Relaxed structures: NiAl7

One point defect at a time was put into NiAl7: Al vacancy (next to 11 Al and 1 Ni); Al-on-Ni antisite; N interstitial. The perfect cell has 32 atoms. Its lattice was held, and the atoms relaxed.

A neutral Al-on-Ni antisite in NiAl7 (P-1), 32-atom cell, relaxed in PBEsol:
{"group": "P-1", "cell": {"a": 7.388, "b": 7.388, "c": 9.907, "alpha": 68.25, "beta": 73.6, "gamma": 80.37}, "sites": [["Al", "1e", 0.5, 0.5, 0], ["Al", "2i", 0.0156, 0.9086, 0.7687], ["Al", "2i", 0.0632, 0.8151, 0.5001], ["Al", "2i", 0.0974, 0.7179, 0.2482], ["Al", "2i", 0.1095, 0.6359, 0.0023], ["Al", "2i", 0.1626, 0.5342, 0.7542], ["Al", "2i", 0.1882, 0.4369, 0.5028], ["Al", "2i", 0.216, 0.3459, 0.2405], ["Al", "2i", 0.2641, 0.1579, 0.7698], ["Al", "2i", 0.3074, 0.0654, 0.5037], ["Al", "2i", 0.3486, 0.9789, 0.2456], ["Al", "2i", 0.3636, 0.8881, 0.002], ["Al", "2i", 0.4038, 0.7857, 0.7487], ["Al", "2i", 0.4411, 0.6892, 0.4971], ["Al", "2i", 0.4743, 0.6023, 0.2406], ["Ni", "1a", 0, 0, 0], ["Ni", "2i", 0.2572, 0.2579, 0.9985]]}

A neutral N interstitial in NiAl7 (P-1), 32-atom cell, relaxed in PBEsol:
33
Lattice="-0.5193 5.6318 4.7534 -1.2376 5.5186 -4.7534 -8.1889 -5.5755 0.0054" pbc="T T T"
Al -5.218 2.04 -3.458
Al -3.071 3.82 -2.909
Al -1.075 5.552 -2.405
Al -0.624 2.766 -2.33
Al -6.851 -1.051 -1.776
Al -7.301 1.717 -1.758
Al -7.733 4.486 -1.771
Al -5.664 6.175 -1.204
Al -4.732 0.69 -1.149
Al -5.189 3.473 -1.144
Al -2.062 -0.29 -0.528
Al -2.527 2.468 -0.53
Al -2.941 5.229 -0.532
Al -3.249 8.079 -0.521
N -5.088 7.773 -0.443
Ni -9.712 4.23 -0.058
Ni -8.84 -1.395 0.037
Ni -1.123 6.939 -0.04
Ni -0.248 1.406 0.08
Al -6.562 -2.452 0.535
Al -7.887 5.909 0.547
Al -7.024 0.336 0.55
Al -7.493 3.109 0.554
Al -4.377 -0.656 1.189
Al -4.84 2.106 1.157
Al -5.254 4.866 1.188
Al -2.282 1.082 1.767
Al -2.714 3.867 1.763
Al -3.131 6.647 1.833
Al -0.285 2.817 2.301
Al -0.709 5.618 2.367
Al -6.912 1.77 2.959
Al -4.885 3.603 3.549
